Crystal record: KYInTaO6 (P4mm)

This crystal was modelled from KLaAlTaO6 (P4mm) by replacing Al by Bi, then replacing La by Y, then replacing Bi by In.

Method
PBE+D3(BJ): plane-wave DFT (VASP), gave the structure
HSE06@PBE: hybrid DFT (GPAW), at the PBE+D3(BJ) geometry
MACE-MPA-0+D3(BJ): machine-learned potential, relaxed for itself

Computing times, on virtual CPUs of a shared server
Method | k-points | One run
PBE+D3(BJ) (VASP) | 7×7×3 | not given
LAK (VASP) | 7×7×3 | not given
HSE06@PBE (GPAW) | 4×4×2 | 3 min on 4 CPUs
MACE-MPA-0+D3(BJ) | n/a | under 1 s on 1 CPU
One run is the wall time to compute the 10-atom cell from scratch, at fixed geometry with those k-points, plus any analysis of its bands, orbitals and charges, which differs between methods.

The cell's proportions changed by 27% as it relaxed. A machine-learned potential finds that this structure, once disturbed, distorts and gains at least 64 meV per atom.

Structure
The crystal is tetragonal (P4mm). Its primitive cell in POSCAR format:
KYInTaO6
1.0
4.0039 0 0
0 4.0039 0
0 0 8.4475
O In K Y Ta
6 1 1 1 1
Direct
0 0.5 0.9875
0 0 0.2311
0.5 0 0.9875
0 0.5 0.5576
0.5 0 0.5576
0 0 0.7672
0 0 0.4794
0.5 0.5 0.2323
0.5 0.5 0.7062
0 0 0.9935

K has 8 O at 2.83 to 2.88 Å; Y has 4 O at 2.36 Å; Ta has 6 O at 1.91 to 2.01 Å.

Stability
At 0 K, MACE-MPA-0+D3(BJ) finds it unstable, with imaginary vibration at the zone centre (down to 93i cm⁻¹).

Properties
Property | PBE+D3(BJ) | HSE06@PBE | MACE-MPA-0+D3(BJ)
Band gap (eV) | 2.15 | 3.91 | n/a
Formation energy (eV/atom) | −2.559 | n/a | −2.700
Volume per atom (Å³) | 13.54 | n/a | 13.53

In PBE+D3(BJ) the gap is indirect; the valence edge is mainly O p; the conduction edge is mainly Ta d.